Relaxed structures: PdAuSn8

In PdAuSn8, every Au atom was replaced by Cu or Ag. Each began in the structure of PdAuSn8, and the atoms and the lattice relaxed within its symmetry.

PdCuSn8 (C222), held on the lattice of PdAuSn8, relaxed in PBE (Quantum ESPRESSO):
{"group": "C222", "cell": {"a": 6.626, "b": 11.778, "c": 6.542}, "sites": [["Cu", "2c", 0, 0.5, 0.5], ["Pd", "2a", 0, 0, 0], ["Sn", "8l", 0.1717, 0.3759, 0.174], ["Sn", "8l", 0.1739, 0.1251, 0.6695]]}
